Relaxed structures: ScZnInO4

Biaxial strain was applied to ScZnInO4 in the (11-20) plane. Positive strain is tensile. The atoms and the rest of the lattice relaxed, so that the only stress is the imposed one.

ScZnInO4 (R3m), +0.75% biaxial strain in the (11-20) plane, relaxed in r2SCAN (VASP):
{"group": "Cm", "cell": {"a": 5.954, "b": 3.386, "c": 9.101, "beta": 102.6}, "sites": [["In", "2a", 0.4987, 0.5, 0.9987], ["O", "2a", 0.1312, 0, 0.3979], ["O", "2a", 0.2041, 0.5, 0.1131], ["O", "2a", 0.292, 0, 0.878], ["O", "2a", 0.3811, 0.5, 0.6366], ["Sc", "2a", 0.2134, 0, 0.6397], ["Zn", "2a", 0.2796, 0.5, 0.336]]}

ScZnInO4 (R3m), +0.75% biaxial strain in the (11-20) plane, relaxed in PBEsol (VASP):
{"group": "Cm", "cell": {"a": 5.934, "b": 3.375, "c": 9.093, "beta": 102.56}, "sites": [["In", "2a", 0.499, 0.5, 0.9982], ["O", "2a", 0.1308, 0, 0.3986], ["O", "2a", 0.2045, 0.5, 0.1132], ["O", "2a", 0.292, 0, 0.8772], ["O", "2a", 0.3816, 0.5, 0.6372], ["Sc", "2a", 0.2136, 0, 0.6397], ["Zn", "2a", 0.2785, 0.5, 0.336]]}

ScZnInO4 (R3m), +1.5% biaxial strain in the (11-20) plane, relaxed in r2SCAN (VASP):
{"group": "Cm", "cell": {"a": 5.998, "b": 3.363, "c": 9.169, "beta": 102.6}, "sites": [["In", "2a", 0.4983, 0.5, 0.9983], ["O", "2a", 0.1295, 0, 0.3987], ["O", "2a", 0.2041, 0.5, 0.1132], ["O", "2a", 0.2918, 0, 0.8778], ["O", "2a", 0.3835, 0.5, 0.637], ["Sc", "2a", 0.2137, 0, 0.6398], ["Zn", "2a", 0.2791, 0.5, 0.3353]]}

ScZnInO4 (R3m), +1.5% biaxial strain in the (11-20) plane, relaxed in PBEsol (VASP):
{"group": "Cm", "cell": {"a": 5.978, "b": 3.351, "c": 9.161, "beta": 102.56}, "sites": [["In", "2a", 0.4985, 0.5, 0.9978], ["O", "2a", 0.1292, 0, 0.3994], ["O", "2a", 0.2046, 0.5, 0.1133], ["O", "2a", 0.2916, 0, 0.8769], ["O", "2a", 0.384, 0.5, 0.6376], ["Sc", "2a", 0.214, 0, 0.6398], ["Zn", "2a", 0.2781, 0.5, 0.3353]]}

ScZnInO4 (R3m), +2.25% biaxial strain in the (11-20) plane, relaxed in r2SCAN (VASP):
{"group": "Cm", "cell": {"a": 6.043, "b": 3.34, "c": 9.236, "beta": 102.6}, "sites": [["In", "2a", 0.4977, 0.5, 0.9979], ["O", "2a", 0.1284, 0, 0.3994], ["O", "2a", 0.2037, 0.5, 0.1133], ["O", "2a", 0.2914, 0, 0.8775], ["O", "2a", 0.3857, 0.5, 0.6374], ["Sc", "2a", 0.2139, 0, 0.6398], ["Zn", "2a", 0.2791, 0.5, 0.3346]]}

ScZnInO4 (R3m), +2.25% biaxial strain in the (11-20) plane, relaxed in PBEsol (VASP):
{"group": "Cm", "cell": {"a": 6.022, "b": 3.329, "c": 9.228, "beta": 102.56}, "sites": [["In", "2a", 0.4981, 0.5, 0.9974], ["O", "2a", 0.1278, 0, 0.4002], ["O", "2a", 0.2046, 0.5, 0.1134], ["O", "2a", 0.2913, 0, 0.8766], ["O", "2a", 0.3862, 0.5, 0.6379], ["Sc", "2a", 0.2143, 0, 0.6398], ["Zn", "2a", 0.2777, 0.5, 0.3347]]}

ScZnInO4 (R3m), +2.25% biaxial strain in the (11-20) plane, other dimensions held, relaxed in r2SCAN (VASP):
{"group": "Cm", "cell": {"a": 6.043, "b": 3.412, "c": 9.236, "beta": 102.6}, "sites": [["In", "2a", 0.4984, 0.5, 0.9981], ["O", "2a", 0.1306, 0, 0.399], ["O", "2a", 0.2035, 0.5, 0.1126], ["O", "2a", 0.2925, 0, 0.8783], ["O", "2a", 0.3825, 0.5, 0.6373], ["Sc", "2a", 0.2138, 0, 0.6398], ["Zn", "2a", 0.2786, 0.5, 0.3349]]}

ScZnInO4 (R3m), +2.25% biaxial strain in the (11-20) plane, other dimensions held, relaxed in PBEsol (VASP):
{"group": "Cm", "cell": {"a": 6.022, "b": 3.401, "c": 9.228, "beta": 102.56}, "sites": [["In", "2a", 0.4986, 0.5, 0.9975], ["O", "2a", 0.1304, 0, 0.3998], ["O", "2a", 0.2039, 0.5, 0.1126], ["O", "2a", 0.2923, 0, 0.8774], ["O", "2a", 0.3829, 0.5, 0.6379], ["Sc", "2a", 0.214, 0, 0.6399], ["Zn", "2a", 0.2778, 0.5, 0.3349]]}
